Computed properties of InSbTe2 (C2/m)

InSbTe2 was modelled from InBiSe2 (C2/m) by replacing Bi by Sb, then replacing Se by Te.

Method
Structure relaxed by HSE06 in the program VASP. Also run on that structure: WC+SOC (GPAW). Relaxed separately: r2SCAN (VASP) and the machine-learned potential PET-MAD-S 1.6.

Computing times, on virtual CPUs of a shared Intel Xeon server
Method | k-points | One run
HSE06 (VASP) | 4×3×4 | not given
r2SCAN (VASP) | 7×4×7 | not given
WC+SOC (GPAW) | 7×4×7 | 6.1 min on 6 CPUs
MS2 (VASP) | 7×4×7 | not given
sX-LDA (VASP) | 4×2×4 | not given
PET-MAD-S 1.6 | n/a | under 1 s on 1 CPU
One run is the wall time to compute the 8-atom cell from scratch, at fixed geometry with those k-points, plus any analysis of its bands, orbitals and charges, which differs between methods. Semilocal runs correct the energies, forces and stresses of HSE06 (VASP) for a coarse k-mesh, and a single run's time leaves them out.

A machine-learned potential finds that this structure, once disturbed, distorts and gains at least 34 meV per atom. The HSE06 k-mesh is coarse, which can put its gap about 0.05 eV off.

Structure
data_InSbTe2
_symmetry_space_group_name_H-M 'C2/m'
_symmetry_Int_Tables_number 12
_cell_length_a 18.693
_cell_length_b 4.259
_cell_length_c 7.555
_cell_angle_alpha 90
_cell_angle_beta 93.05
_cell_angle_gamma 90
loop_
_atom_site_label
_atom_site_fract_x
_atom_site_fract_y
_atom_site_fract_z
Te1 0.0919 0 0.3451
Te2 0.4171 0 0.1694
In1 0 0 0
In2 0 0.5 0.5
Sb1 0.2435 0 0.3681

In has 6 Te at 2.87 to 3.05 Å.

Properties
Property | Method and value
Band gap (eV) | HSE06 gives 0.72, r2SCAN gives 0.46, WC+SOC gives 0.22
Formation energy (eV/atom) | HSE06 gives −0.189, r2SCAN gives −0.202, PET-MAD-S 1.6 gives −0.207
Volume per atom (Å³) | HSE06 gives 37.54, r2SCAN gives 37.79, PET-MAD-S 1.6 gives 37.42
Bulk modulus (GPa) | PET-MAD-S 1.6 gives 24
Harmonic-mean electron mass (m_e) | r2SCAN gives 0.112
Harmonic-mean hole mass (m_e) | r2SCAN gives 0.37

In HSE06 the conduction edge is mainly Te p and In s. SOGGA in the program VASP disagrees on the formation energy, giving −0.050 eV/atom.

Stability
At 0 K, SOGGA in the program VASP finds it unstable, with imaginary vibration at the zone centre (down to 38i cm⁻¹).